Computed properties of Sb4GaVS10 (Cm)

Sb4GaVS10 was derived from Sb4GaVO10 (Cm; itself made from Bi2GeO5 by substitution) by replacing O by S.

VASP relaxed the cell in PBE, with PBE PAW potentials (S, V_sv, Ga_d, Sb), a 520 eV cutoff, Gaussian smearing of 0.02 eV. A copy was also relaxed with the machine-learned potential PET-MAD-S 1.6.

Computing times, on virtual CPUs of a shared server
Method | k-points | One run
PBE (VASP) | 4×4×4 | 4.1 min on 6 CPUs
PET-MAD-S 1.6 | n/a | under 1 s on 1 CPU
One run is the wall time to compute the 16-atom cell from scratch, at fixed geometry with those k-points, plus any analysis of its bands, orbitals and charges, which differs between methods.

An atom moved by 0.8 Å as the cell relaxed, so its bonds may not be those that it was built with. The formation energy's elemental references include the S8 molecule.

{"space_group": "Cm (No. 8)", "abc_angstrom": [6.905, 18.109, 6.567], "angles": [90, 90.06, 90], "sites": [["S", "4b", 0.4866, 0.2376, 0.0505], ["S", "4b", 0.0479, 0.2542, 0.5584], ["S", "4b", 0.1829, 0.0962, 0.866], ["S", "4b", 0.3079, 0.3874, 0.3579], ["S", "2a", 0.6246, 0, 0.9287], ["S", "2a", 0.373, 0, 0.4409], ["V", "2a", 0.3433, 0, 0.78], ["Ga", "2a", 0.6812, 0, 0.2869], ["Sb", "4b", 0.1433, 0.1617, 0.2594], ["Sb", "4b", 0.3203, 0.3204, 0.7781]]}

Property | Method and value
Band gap (eV) | PBE gives 0.44
Formation energy (eV/atom) | PBE gives −0.311
Volume per atom (Å³) | PBE gives 25.66, PET-MAD-S 1.6 gives 24.88
Bulk modulus (GPa) | PET-MAD-S 1.6 gives 25

In PBE the gap is indirect; the valence edge is mainly S p; the conduction edge is mainly V d. mBJ in the program VASP has no result, as it failed a test of convergence.

At 0 K, local-orbital PBE in the program CP2K finds a vibration that is very soft or unstable.